Relaxed structures: CrFeO3

Biaxial strain was applied to CrFeO3 in the (11-20) plane. Positive strain is tensile. The atoms and the rest of the lattice relaxed, so that the only stress is the imposed one.

CrFeO3 (R32), spin-polarized, relaxed in PBE (Quantum ESPRESSO):
{"group": "R32", "cell": {"a": 5.02, "c": 13.671}, "sites": [["Cr", "6c", 0, 0, 0.4011], ["Fe", "6c", 0, 0, 0.1037], ["O", "9d", 0, 0.3166, 0], ["O", "9e", 0, 0.6983, 0.5]]}

CrFeO3 (R32), +0.75% biaxial strain in the (11-20) plane, spin-polarized, relaxed in PBE (Quantum ESPRESSO):
{"group": "C2", "cell": {"a": 8.76, "b": 4.986, "c": 5.441, "beta": 122.46}, "sites": [["Cr", "4c", 0.0992, 0.5003, 0.7963], ["Fe", "4c", 0.1043, 0.9992, 0.3105], ["O", "2a", 0, 0.6827, 0], ["O", "2b", 0, 0.8033, 0.5], ["O", "4c", 0.1504, 0.3493, 0.5005], ["O", "4c", 0.1585, 0.1582, 0.0012]]}

CrFeO3 (R32), +1.5% biaxial strain in the (11-20) plane, spin-polarized, relaxed in PBE (Quantum ESPRESSO):
{"group": "C2", "cell": {"a": 8.825, "b": 4.952, "c": 5.481, "beta": 122.46}, "sites": [["Cr", "4c", 0.0994, 0.5006, 0.7959], ["Fe", "4c", 0.105, 0.9983, 0.3099], ["O", "2a", 0, 0.6822, 0], ["O", "2b", 0, 0.8048, 0.5], ["O", "4c", 0.1499, 0.3494, 0.5008], ["O", "4c", 0.1589, 0.1582, 0.0026]]}

CrFeO3 (R32), +2.25% biaxial strain in the (11-20) plane, spin-polarized, relaxed in PBE (Quantum ESPRESSO):
{"group": "C2", "cell": {"a": 8.89, "b": 4.92, "c": 5.522, "beta": 122.46}, "sites": [["Cr", "4c", 0.0997, 0.5009, 0.7956], ["Fe", "4c", 0.1057, 0.9974, 0.3093], ["O", "2a", 0, 0.6817, 0], ["O", "2b", 0, 0.8061, 0.5], ["O", "4c", 0.1495, 0.3495, 0.5012], ["O", "4c", 0.1594, 0.1584, 0.004]]}

CrFeO3 (R32), +2.25% biaxial strain in the (11-20) plane, other dimensions held, spin-polarized, relaxed in PBE (Quantum ESPRESSO):
{"group": "C2", "cell": {"a": 8.89, "b": 5.02, "c": 5.522, "beta": 122.46}, "sites": [["Cr", "4c", 0.0994, 0.5004, 0.7963], ["Fe", "4c", 0.1049, 0.9986, 0.3104], ["O", "2a", 0, 0.6834, 0], ["O", "2b", 0, 0.8026, 0.5], ["O", "4c", 0.1495, 0.3497, 0.5006], ["O", "4c", 0.1588, 0.1584, 0.0022]]}
